Relaxed structures: MoAlGe

In MoAlGe, a fraction x of the Ge atoms was replaced by Si. Every composition used one cell of 9 atoms with 3 of these sites, and the atoms and the lattice relaxed.

MoAlGe (P3212), relaxed in r2SCAN (VASP):
{"group": "P3_212", "cell": {"a": 4.819, "c": 6.675}, "sites": [["Al", "3a", 0.1674, 0.3348, "1/3"], ["Ge", "3a", 0.0077, 0.5039, 0], ["Mo", "3a", 0.3392, 0.1696, 0]]}

MoAlGe (P3212), relaxed in PBE (CP2K):
{"group": "P3_212", "cell": {"a": 4.861, "c": 6.725}, "sites": [["Al", "3a", 0.1667, 0.3334, "1/3"], ["Ge", "3a", 0.0083, 0.5042, 0], ["Mo", "3a", 0.3392, 0.1696, 0]]}

Mo3Al3SiGe2 (C2), relaxed in PBEsol (VASP):
{"group": "C2", "cell": {"a": 4.776, "b": 8.27, "c": 6.63, "beta": 90.2}, "sites": [["Al", "2a", 0, 0.1661, 0], ["Al", "4c", 0.2484, 0.4181, 0.6695], ["Ge", "4c", 0.2439, 0.2521, 0.3343], ["Mo", "2a", 0, 0.8297, 0], ["Mo", "4c", 0.2418, 0.5841, 0.3305], ["Si", "2a", 0, 0.4956, 0]]}

Mo3Al3SiGe2 (C2), relaxed in PBE (CP2K):
{"group": "C2", "cell": {"a": 4.828, "b": 8.356, "c": 6.686, "beta": 90.27}, "sites": [["Al", "2a", 0, 0.1668, 0], ["Al", "4c", 0.2475, 0.4182, 0.6699], ["Ge", "4c", 0.2434, 0.2521, 0.3347], ["Mo", "2a", 0, 0.83, 0], ["Mo", "4c", 0.2421, 0.5835, 0.3295], ["Si", "2a", 0, 0.4956, 0]]}

Mo3Al3Si2Ge (C2), relaxed in PBEsol (VASP):
{"group": "C2", "cell": {"a": 4.745, "b": 8.228, "c": 6.6, "beta": 90.23}, "sites": [["Al", "2a", 0, 0.8329, 0], ["Al", "4c", 0.2476, 0.0846, 0.664], ["Ge", "2a", 0, 0.5045, 0], ["Mo", "2a", 0, 0.1722, 0], ["Mo", "4c", 0.2442, 0.4128, 0.6641], ["Si", "4c", 0.2426, 0.7479, 0.6674]]}

Mo3Al3Si2Ge (C2), relaxed in PBE (CP2K):
{"group": "C2", "cell": {"a": 4.786, "b": 8.306, "c": 6.649, "beta": 90.3}, "sites": [["Al", "2b", 0, 0.8324, 0.5], ["Al", "4c", 0.2484, 0.0852, 0.1636], ["Ge", "2b", 0, 0.5047, 0.5], ["Mo", "2b", 0, 0.1718, 0.5], ["Mo", "4c", 0.245, 0.4126, 0.1631], ["Si", "4c", 0.2427, 0.7478, 0.1676]]}

MoAlSi (P3212), relaxed in r2SCAN (VASP):
{"group": "P3_212", "cell": {"a": 4.73, "c": 6.58}, "sites": [["Al", "3a", 0.1669, 0.3338, "1/3"], ["Mo", "3a", 0.3447, 0.1723, 0], ["Si", "3a", 0.0106, 0.5053, 0]]}

MoAlSi (P3212), relaxed in PBE (CP2K):
{"group": "P3_212", "cell": {"a": 4.754, "c": 6.612}, "sites": [["Al", "3a", 0.1671, 0.3342, "1/3"], ["Mo", "3a", 0.3445, 0.1723, 0], ["Si", "3a", 0.0103, 0.5051, 0]]}
